Relaxed structures: ErScO2

In ErScO2, every Er atom was replaced by Cu, Y or Ag. Each began in the structure of ErScO2, and the atoms and the lattice relaxed within its symmetry.

CuScO2 (R-3m), spin-polarized, unstable to distortion according to a learned potential, relaxed in PBEsol:
{"group": "R-3m", "cell": {"a": 3.176, "c": 17.538}, "sites": [["Cu", "3a", 0, 0, 0], ["O", "6c", 0, 0, 0.3888], ["Sc", "3b", 0, 0, 0.5]]}

CuScO2 (R-3m), spin-polarized, unstable to distortion according to a learned potential, relaxed in r2SCAN:
{"group": "R-3m", "cell": {"a": 3.167, "c": 17.764}, "sites": [["Cu", "3a", 0, 0, 0], ["O", "6c", 0, 0, 0.3892], ["Sc", "3b", 0, 0, 0.5]]}

YScO2 (R-3m), relaxed in PBEsol:
{"group": "R-3m", "cell": {"a": 3.536, "c": 18.119}, "sites": [["O", "6c", 0, 0, 0.3898], ["Sc", "3b", 0, 0, 0.5], ["Y", "3a", 0, 0, 0]]}

AgScO2 (R-3m), unstable to distortion according to a learned potential, relaxed in PBEsol (doubtful):
{"group": "R-3m", "cell": {"a": 3.56, "c": 17.32}, "sites": [["Ag", "3a", 0, 0, 0], ["O", "6c", 0, 0, 0.3893], ["Sc", "3b", 0, 0, 0.5]]}

AgScO2 (R-3m), unstable to distortion according to a learned potential, relaxed in r2SCAN:
{"group": "R-3m", "cell": {"a": 3.626, "c": 17.499}, "sites": [["Ag", "3a", 0, 0, 0], ["O", "6c", 0, 0, 0.3912], ["Sc", "3b", 0, 0, 0.5]]}

AgScO2 (R-3m), unstable to distortion according to a learned potential, relaxed in HSE06:
{"group": "R-3m", "cell": {"a": 3.775, "c": 17.438}, "sites": [["Ag", "3a", 0, 0, 0], ["O", "6c", 0, 0, 0.3932], ["Sc", "3b", 0, 0, 0.5]]}
